YMn2Ga2 (I4/mmm)

This crystal was built from YMn2B2 (I4/mmm) by replacing B by Ga.

We optimised the atoms and lattice with plane-wave PBEsol in VASP, keeping the symmetry. We then ran the hybrid HSE06 (VASP) on the result. For comparison we relaxed it with the machine-learned potential MACE-MPA-0.

Computing times, on virtual CPUs of a shared Intel Xeon server
Method | k-points | One run
PBEsol (VASP) | 9×9×9 | not given
SCAN+rVV10 (VASP) | 9×9×9 | not given
HSE06 (VASP) | 8×8×8 | not given
MACE-MPA-0 | n/a | under 1 s on 1 CPU
PBEsol+DMFT (w2dynamics) | 12×12×12 | 5.8 min on 8 CPUs
One run is the wall time to compute the 5-atom cell from scratch, at fixed geometry with those k-points, plus any analysis of its bands, orbitals and charges, which differs between methods. HSE06 (VASP) takes its exact exchange from every second k-point along each axis. DMFT's k-points and times are for primitive cells, which can have fewer atoms, and one run covers its bands and all the iterations of its loop.

The formation energy's elemental references include antiferromagnetic fcc Mn. The anisotropy is the energy with the spins across an axis, as a mean over such directions, less that with them along it. Here that axis is the crystal's main axis of symmetry. It is the spin-orbit part alone, with no dipolar or shape energy, for a perfectly ordered crystal at 0 K, from the magnetic force theorem on a finer k-mesh than the one listed (in the first method, 17×17×17). In tests on 17 metals, PBEsol gave the measured sign for 16, but came within a factor of two for only 10. HSE06 tends to make a metal's bands too wide and its moments too large, so a GGA is often nearer to measurement. Bulk YMn2Ga2 was computed with parallel spins. At its relaxed geometry under PBEsol, the lower of two antiparallel starts ends about 65 meV per magnetic atom lower, so the moment, gap and stability given are not the ground state's.

The crystal is tetragonal (I4/mmm). Its primitive cell in extended XYZ format, in Å:
5
Lattice="-3.887 0 0 0 3.887 0 1.9435 -1.9435 -5.5036" pbc="T T T"
Ga -1.944 1.944 -1.265
Ga 0 0 -4.239
Mn -1.944 0 -2.752
Mn 0 1.944 -2.752
Y 0 0 0

At 0 K, MACE-MPA-0 finds no imaginary vibration in a supercell of 40 atoms.

Method | Formation energy (eV/atom) | Spin moment per atom (μB) | Volume per atom (Å³) | Magnetocrystalline anisotropy (positive for an easy axis), in meV/atom
PBEsol | −0.273 | 0.91 | 16.63 | 0.170
HSE06 | n/a | 1.45 | n/a | n/a
MACE-MPA-0 | −0.337 | n/a | 17.81 | n/a

It has no band gap in PBEsol, and the states at the Fermi level are mainly Mn d. It has none in HSE06 either. Dynamical mean-field theory (PBEsol+DMFT in w2dynamics; U = 6 eV and J = 0.76 eV on Mn d) describes the paramagnet at 600 K. Such results depend on U and J. The paramagnet is a bad metal, in which d electrons of Mn scatter too strongly to form quasiparticles, so it has no mass enhancement. It has unscreened d moments of up to 2.8 μB.